Ta3Co20B6 (Fm-3m)

The starting structure is that of Ta3Ni20B6 (Fm-3m), with Ni replaced by Co.

VASP relaxed the atoms and the lattice in PBE, with PBE PAW potentials (B, Co, Ta_pv), a 520 eV cutoff, Gaussian smearing of 0.1 eV and 5×5×5 k-points along the computed cell's own vectors. The spins are collinear and spin–orbit coupling is left out, so no moment has an orbital part. An atom's moment is the part within a sphere round it, so the atoms' moments needn't add up to the cell's. In a test, such moments on V to Ni lay typically 0.2 to 0.4 μB from measured ordered moments.

Computing times, on virtual CPUs of a shared server
Method | k-points | Work | Runs | Total CPU time
PBE (VASP) | 5×5×5 | 1 cell of 29 atoms, relaxed | 2 | 61 min
A total includes any relaxation, mostly from another method's geometry, and further runs for band edges, spin states, other properties or references, whose cells and meshes can differ.

The PBE formation energy is against the pure elements, each relaxed by the same method, and has no fitted corrections. In a test on known compounds, such values lay typically 0.05 eV per atom from measured enthalpies, and over 0.18 in one case of ten. It doesn't show whether the crystal is stable against other compounds.

Net spin moment of the 29-atom cell: PBE gives 13.74 μB
Formation energy: PBE gives −0.312 eV/atom
Volume: PBE gives 10.09 Å³ per atom

In PBE the state given has parallel spins, and no gap or one of under 0.1 eV. Its spins started with sizes of 2.5 μB on Co. The crystal was relaxed from a start with parallel spins. No other order was tried, so the true one is left open. The relaxation kept the symmetry of the atoms and their starting spins. Any distortions of under 0.02 Å were then averaged out.

The crystal is cubic, Fm-3m (No. 225), with a = 10.540 Å. These and the sites are of the conventional cell, and the computed one has 29 atoms.

Element | Site | Position | Spin moment in PBE (μB)
B | 24e | 0, 0, 0.2711 | −0.04
Co | 32f | 0.1161, 0.1161, 0.3839 | 0.38
Co | 48h | 0, 0.1718, 0.1718 | 0.99
Ta | 4a | 0, 0, 0 | −0.24
Ta | 8c | 1/4, 1/4, 1/4 | −0.17